Relaxed structures: Sr2TiO4

In Sr2TiO4, one Ti atom in 5 was replaced by Cd or Te. All runs used one cell of 35 atoms, in which the atoms and the lattice relaxed.

Sr2TiO4 (I4/mmm), relaxed in vdW-DF3-opt1 (Quantum ESPRESSO):
{"group": "I4/mmm", "cell": {"a": 3.87, "c": 12.516}, "sites": [["O", "4c", 0, 0.5, 0], ["O", "4e", 0, 0, 0.1587], ["Sr", "4e", 0, 0, 0.3546], ["Ti", "2a", 0, 0, 0]]}

Cd substituting for Ti in Sr2TiO4 (I4/mmm), 1 in 5, spin-polarized, relaxed in r2SCAN (our DFT code):
{"group": "I4/m", "cell": {"a": 8.793, "c": 12.623}, "sites": [["Cd", "2a", 0, 0, 0], ["O", "4c", 0, 0.5, 0], ["O", "4e", 0, 0, 0.1715], ["O", "8h", 0.0999, 0.8017, 0.5], ["O", "8h", 0.1066, 0.7892, 0], ["O", "16i", 0.0943, 0.2996, 0.3422], ["Sr", "4e", 0, 0, 0.3584], ["Sr", "16i", 0.0998, 0.2998, 0.1453], ["Ti", "8h", 0.0951, 0.2999, 0.5]]}

Cd substituting for Ti in Sr2TiO4 (I4/mmm), 1 in 5, spin-polarized, relaxed in PBEsol (our DFT code):
{"group": "I4/m", "cell": {"a": 8.762, "c": 12.514}, "sites": [["Cd", "2a", 0, 0, 0], ["O", "4c", 0, 0.5, 0], ["O", "4e", 0, 0, 0.1718], ["O", "8h", 0.1002, 0.8022, 0.5], ["O", "8h", 0.1073, 0.7886, 0], ["O", "16i", 0.0929, 0.2997, 0.3412], ["Sr", "4e", 0, 0, 0.3582], ["Sr", "16i", 0.0993, 0.3, 0.145], ["Ti", "8h", 0.0953, 0.2997, 0.5]]}

Cd substituting for Ti in Sr2TiO4 (I4/mmm), 1 in 5, spin-polarized, relaxed in r2SCAN+rVV10 (our DFT code):
{"group": "I4/m", "cell": {"a": 8.757, "c": 12.592}, "sites": [["Cd", "2a", 0, 0, 0], ["O", "4c", 0, 0.5, 0], ["O", "4e", 0, 0, 0.1716], ["O", "8h", 0.1, 0.8015, 0.5], ["O", "8h", 0.1064, 0.7899, 0], ["O", "16i", 0.0947, 0.2996, 0.3419], ["Sr", "4e", 0, 0, 0.3582], ["Sr", "16i", 0.0998, 0.2998, 0.1455], ["Ti", "8h", 0.0949, 0.2998, 0.5]]}

Cd substituting for Ti in Sr2TiO4 (I4/mmm), 1 in 5, spin-polarized, relaxed in HSE06 (our DFT code):
{"group": "I4/m", "cell": {"a": 8.769, "c": 12.595}, "sites": [["Cd", "2a", 0, 0, 0], ["O", "4c", 0, 0.5, 0], ["O", "4e", 0, 0, 0.1718], ["O", "8h", 0.0997, 0.8013, 0.5], ["O", "8h", 0.1063, 0.7908, 0], ["O", "16i", 0.0952, 0.2999, 0.343], ["Sr", "4e", 0, 0, 0.3584], ["Sr", "16i", 0.1, 0.3, 0.1457], ["Ti", "8h", 0.0943, 0.2998, 0.5]]}

Te substituting for Ti in Sr2TiO4 (I4/mmm), 1 in 5, relaxed in r2SCAN (our DFT code):
{"group": "I4/m", "cell": {"a": 8.843, "c": 12.641}, "sites": [["O", "4c", 0, 0.5, 0], ["O", "4e", 0, 0, 0.1708], ["O", "8h", 0.102, 0.8023, 0.5], ["O", "8h", 0.1071, 0.7886, 0], ["O", "16i", 0.0927, 0.3013, 0.3422], ["Sr", "4e", 0, 0, 0.3584], ["Sr", "16i", 0.1017, 0.3048, 0.1464], ["Te", "2a", 0, 0, 0], ["Ti", "8h", 0.0935, 0.299, 0.5]]}

Te substituting for Ti in Sr2TiO4 (I4/mmm), 1 in 5, relaxed in PBEsol (our DFT code):
{"group": "I4/m", "cell": {"a": 8.811, "c": 12.541}, "sites": [["O", "4c", 0, 0.5, 0], ["O", "4e", 0, 0, 0.1717], ["O", "8h", 0.102, 0.8027, 0.5], ["O", "8h", 0.1082, 0.7884, 0], ["O", "16i", 0.0915, 0.3016, 0.3415], ["Sr", "4e", 0, 0, 0.3587], ["Sr", "16i", 0.1013, 0.3052, 0.1463], ["Te", "2a", 0, 0, 0], ["Ti", "8h", 0.0929, 0.2989, 0.5]]}

Te substituting for Ti in Sr2TiO4 (I4/mmm), 1 in 5, relaxed in vdW-DF3-opt1 (Quantum ESPRESSO):
{"group": "I4/m", "cell": {"a": 8.809, "c": 12.571}, "sites": [["O", "4c", 0, 0.5, 0], ["O", "4e", 0, 0, 0.1722], ["O", "8h", 0.102, 0.8026, 0.5], ["O", "8h", 0.1082, 0.788, 0], ["O", "16i", 0.092, 0.3013, 0.3414], ["Sr", "4e", 0, 0, 0.3587], ["Sr", "16i", 0.1016, 0.3048, 0.1466], ["Te", "2a", 0, 0, 0], ["Ti", "8h", 0.0927, 0.2989, 0.5]]}

Te substituting for Ti in Sr2TiO4 (I4/mmm), 1 in 5, relaxed in r2SCAN+rVV10 (our DFT code):
{"group": "I4/m", "cell": {"a": 8.812, "c": 12.608}, "sites": [["O", "4c", 0, 0.5, 0], ["O", "4e", 0, 0, 0.171], ["O", "8h", 0.1021, 0.8023, 0.5], ["O", "8h", 0.1071, 0.7886, 0], ["O", "16i", 0.0929, 0.3012, 0.3419], ["Sr", "4e", 0, 0, 0.3585], ["Sr", "16i", 0.1018, 0.3044, 0.1466], ["Te", "2a", 0, 0, 0], ["Ti", "8h", 0.0933, 0.2991, 0.5]]}

Te substituting for Ti in Sr2TiO4 (I4/mmm), 1 in 5, relaxed in HSE06 (our DFT code):
{"group": "I4/m", "cell": {"a": 8.83, "c": 12.596}, "sites": [["O", "4c", 0, 0.5, 0], ["O", "4e", 0, 0, 0.1701], ["O", "8h", 0.1021, 0.8023, 0.5], ["O", "8h", 0.1069, 0.7884, 0], ["O", "16i", 0.0924, 0.3015, 0.3428], ["Sr", "4e", 0, 0, 0.3582], ["Sr", "16i", 0.1017, 0.3052, 0.1465], ["Te", "2a", 0, 0, 0], ["Ti", "8h", 0.0938, 0.299, 0.5]]}
